Relaxed structures: Lu2Co3NiSi4

The Co and Ni atoms of Lu2Co3NiSi4 were arranged in different patterns on the sites that they share. All patterns used one cell of 20 atoms with 8 of these sites, and the atoms and the lattice relaxed.

Lu2Co3NiSi4 (C222), relaxed in r2SCAN:
{"group": "C222", "cell": {"a": 5.393, "b": 9.608, "c": 5.394}, "sites": [["Co", "2a", 0, 0, 0], ["Co", "2b", 0, 0.5, 0], ["Co", "2d", 0, 0, 0.5], ["Lu", "4k", 0.25, 0.25, 0.7509], ["Ni", "2c", 0, 0.5, 0.5], ["Si", "8l", 0.2479, 0.1243, 0.2478]]}

Lu2Co3NiSi4 (Ibam), Ibam order with 50% unlike pairs, relaxed in PBEsol:
{"group": "Ibam", "cell": {"a": 5.371, "b": 10.708, "c": 9.602}, "sites": [["Co", "4b", 0, 0.5, 0.25], ["Co", "8g", 0, 0.2489, 0.25], ["Lu", "8j", 0.2495, 0.1253, 0.5], ["Ni", "4a", 0, 0, 0.25], ["Si", "16k", 0.2463, 0.374, 0.3752]]}

Lu2Co3NiSi4 (I212121), relaxed in PBEsol:
{"group": "I2_12_12_1", "cell": {"a": 5.373, "b": 9.598, "c": 10.708}, "sites": [["Co", "4c", 0, 0.25, 0.1237], ["Co", "4c", 0, 0.25, 0.3748], ["Co", "4c", 0, 0.25, 0.6263], ["Lu", "4a", 0.2496, 0.5, 0.75], ["Lu", "4b", 0.25, 0.002, 0.5], ["Ni", "4c", 0, 0.25, 0.8751], ["Si", "4b", 0.25, 0.3734, 0.5], ["Si", "4b", 0.25, 0.377, 0], ["Si", "8d", 0.2463, 0.1249, 0.2506]]}

Lu2Co3NiSi4 (Ibam), Ibam order with 25% unlike pairs, relaxed in r2SCAN:
{"group": "Ibam", "cell": {"a": 9.617, "b": 10.743, "c": 5.405}, "sites": [["Co", "4b", 0, 0.5, 0.25], ["Co", "8g", 0, 0.249, 0.25], ["Lu", "8j", 0.2486, 0.3747, 0.5], ["Ni", "4a", 0, 0, 0.25], ["Si", "8j", 0.1233, 0.3747, 0], ["Si", "8j", 0.1259, 0.1265, 0.5]]}

Lu2Co3NiSi4 (Ibam), Ibam order with 25% unlike pairs, relaxed in PBEsol:
{"group": "Ibam", "cell": {"a": 9.588, "b": 10.704, "c": 5.379}, "sites": [["Co", "4b", 0, 0.5, 0.25], ["Co", "8g", 0, 0.249, 0.25], ["Lu", "8j", 0.2486, 0.3748, 0.5], ["Ni", "4a", 0, 0, 0.25], ["Si", "8j", 0.1237, 0.3747, 0], ["Si", "8j", 0.1265, 0.1265, 0.5]]}
